Relaxed structures: SrGe2I6

Sheets with different numbers of layers were taken from layered SrGe2I6, stacked as in the bulk. Each sheet stands free in vacuum, and its atoms and in-plane lattice relaxed.

A sheet of SrGe2I6 (C2/m), 1 layer, relaxed in r2SCAN+rVV10 (VASP):
9
Lattice="4.3737 0 0 -2.1869 11.4933 0 0 0 16.7253" pbc="T T F"
I 0 9.992 6.501
I 0 2.76 6.59
I 2.187 6.366 6.67
Ge 2.187 3.922 8.343
Sr 0 0 8.363
Ge 0 7.572 8.382
I 0 5.127 10.056
I 2.187 8.733 10.136
I 2.187 1.501 10.225

A sheet of SrGe2I6 (C2/m), 1 layer, relaxed in rev-vdW-DF2 (Quantum ESPRESSO):
9
Lattice="4.3824 0 0 -2.1912 11.4975 0 0 0 16.7253" pbc="T T F"
I 0 10.006 6.503
I 0 2.747 6.572
I 2.191 6.379 6.657
Ge 2.191 3.916 8.335
Sr 0 0 8.363
Ge 0 7.582 8.391
I 0 5.119 10.068
I 2.191 1.491 10.222
I 2.191 8.751 10.153

A sheet of SrGe2I6 (C2/m), 2 layers, relaxed in r2SCAN+rVV10 (VASP):
18
Lattice="4.3746 0 0 -2.1873 11.493 0 0 0 23.7132" pbc="T T F"
I 0 9.984 6.443
I 0 2.803 6.581
I 2.187 6.376 6.653
Sr 0 0.009 8.291
Ge 2.187 3.952 8.345
Ge 0 7.59 8.356
I 0 5.16 10.062
I 2.187 8.767 10.094
I 2.187 1.485 10.165
I 2.187 3.87 13.549
I 0 8.08 13.619
I 0 0.195 13.651
Ge 2.187 1.403 15.368
Sr 0 5.346 15.422
Ge 2.187 9.258 15.357
I 0 2.551 17.133
I 0 10.471 17.06
I 2.187 6.863 17.27

A sheet of SrGe2I6 (C2/m), 2 layers, relaxed in rev-vdW-DF2 (Quantum ESPRESSO):
18
Lattice="4.3817 0 0 -2.1909 11.4846 0 0 0 23.7132" pbc="T T F"
I 0 9.994 6.423
I 0 2.763 6.538
I 2.191 6.363 6.597
Ge 2.191 3.921 8.312
Ge 0 7.583 8.308
Sr -2.191 11.483 8.29
I 0 5.138 10.039
I 2.191 8.75 10.08
I 2.191 1.47 10.162
I 2.191 3.881 13.552
I 0 8.086 13.633
I 0 0.213 13.674
Ge 2.191 1.43 15.402
Sr 0 5.352 15.423
Ge 2.191 9.252 15.405
I 0 10.472 17.116
I 0 2.588 17.175
I 2.191 6.841 17.29
